Crystal record: ZnP2 (R3m)

ZnP2 was modelled from HgP2 (R3m) by replacing Hg by Zn.

Method
VASP relaxed the cell in r2SCAN+rVV10, with PBE PAW potentials (P, Zn), a 450 eV cutoff, Gaussian smearing of 0.1 eV. That geometry also served for the hybrid HSE06 (VASP). A copy was also relaxed with rev-vdW-DF2 (VASP).

Computing times, on virtual CPUs of a shared Intel Xeon server
Method | k-points | One run
r2SCAN+rVV10 (VASP) | 13×13×13 | not given
rev-vdW-DF2 (VASP) | 13×13×13 | not given
rSCAN (GPAW) | 13×13×13 | 8.6 min on 2 CPUs
HSE06 (VASP) | 12×12×12 | not given
RPA@r2SCAN (VASP) | n/a | not given
One run is the wall time to compute the 3-atom cell from scratch, at fixed geometry with those k-points, plus any analysis of its bands, orbitals and charges, which differs between methods. HSE06 (VASP) takes its exact exchange from every second k-point along each axis. The RPA's time for a cell covers about twenty starts of its program, on the primitive cell and several k-meshes, which count as one run.

The cell's proportions changed by 50% as it relaxed. The formation energy's elemental references include orthorhombic P. The Fermi velocity is from interpolated bands, which at times puts it 10 to 20% too low. HSE06 tends to make a metal's bands too wide and its moments too large, so a GGA is often nearer to measurement. The density of states is a broadened average over interpolated bands, and can be 20% or more from the value at the Fermi level itself.

Structure
{"space_group": "R3m (No. 160, hexagonal axes)", "abc_angstrom": [3.313, 3.313, 14.872], "angles": [90, 90, 120], "sites": [["P", "3a", 0, 0, 0.7833], ["P", "3a", 0, 0, 0.5403], ["Zn", "3a", 0, 0, 0.9991]]}

Stability
At 0 K, optPBE-vdW in the program VASP finds almost no stiffness against one strain. In r2SCAN+rVV10 it is unstable against its elements. The RPA's numerical error is about 5 meV per atom in a crystal with a clear gap and 15 in one without, or at times three times that, so it doesn't resolve smaller differences. In RPA@r2SCAN (VASP), at the r2SCAN+rVV10 geometry, this crystal's formation energy from the elements is 0.184 eV/atom.

Properties
Property | r2SCAN+rVV10 | HSE06 | rev-vdW-DF2
Formation energy (eV/atom) | 0.188 | n/a | 0.140
Volume per atom (Å³) | 15.71 | n/a | 16.13
Density of states at E_F (states/eV per atom) | 0.30 | 0.27 | 0.32
Highest phonon at Γ (cm⁻¹) | n/a | n/a | 390
Mean Fermi velocity (10⁵ m/s) | 9.9 | 11.0 | 9.4

It has no band gap in r2SCAN+rVV10. It has none in HSE06 either. Local-orbital LDA in the program SIESTA has no result, as it relaxes the parent to another structure.

Experiment
A sample of this composition has been made, with a cell that fits P43212 (quoted by Shportko et al., 2016).